HfZrTi2As2 (I4mm)

The starting structure is a calculated one, made by putting other elements into a structure from the Materials Project or the Crystallography Open Database and relaxing it with the learned potential PET-OMat.

How was it computed?
Structure relaxed by r2SCAN in our DFT code. Also run on that structure: the hybrid HSE06 (our DFT code). Relaxed separately: PBEsol (our DFT code) and the machine-learned potential PET-OMAD-S.

Computing times, on virtual CPUs of a shared AMD EPYC server
Method | k-points | One run
r2SCAN (our DFT code) | 9×9×9 | 86 s on 1 CPU
r2SCAN (VASP) | 9×9×9 | not given
PBEsol (our DFT code) | 9×9×9 | 63 s on 1 CPU
r2SCAN+SOC (our DFT code) | 9×9×9 | 1.9 min on 2 CPUs
HSE06 (our DFT code) | 9×9×9 | 78 s on 8 CPUs
HISS (our DFT code) | 9×9×9 | 85 s on 8 CPUs
PET-OMAD-S | n/a | under 1 s on 1 CPU
One run is the wall time to compute the 6-atom cell from scratch, at fixed geometry with those k-points, plus any analysis of its bands, orbitals and charges, which differs between methods.

HSE06 tends to make a metal's bands too wide and its moments too large, so a GGA is often nearer to measurement. The density of states is a broadened average over interpolated bands, and can be 20% or more from the value at the Fermi level itself.

What does the calculation predict?
Property | Method and value
Formation energy (eV/atom) | r2SCAN gives −1.057, PBEsol gives −1.018, PET-OMAD-S gives −1.008
Volume per atom (Å³) | r2SCAN gives 17.47, PBEsol gives 17.01, PET-OMAD-S gives 17.03
Bulk modulus (GPa) | PBEsol gives 152, PET-OMAD-S gives 130
Density of states at E_F (states/eV per atom) | r2SCAN gives 0.46, HSE06 gives 0.37, PBEsol gives 0.50
Shear modulus (GPa) | PBEsol gives 79, PET-OMAD-S gives 59
Debye temperature from elasticity (K) | PBEsol gives 396, PET-OMAD-S gives 343

It has no band gap in r2SCAN. It has none in HSE06 or HISS either.

What is known of its stability?
At 0 K, PBEsol finds no imaginary vibration at the zone centre, though PET-OMAD-S finds a vibration that is very soft or unstable.

Where are the atoms?
The crystal is tetragonal (I4mm). Its primitive cell in POSCAR format:
HfZrTi2As2
1.0
0 -3.7626 0
-3.7626 0 0
1.8813 -1.8813 -7.4034
Ti As Zr Hf
2 2 1 1
Direct
0.6786 0.8214 0.6428
0.1786 0.3214 0.6428
0.5491 0.4509 0.9018
0.8085 0.1915 0.3829
0.3588 0.6412 0.2824
0.9999 0.0001 0.0003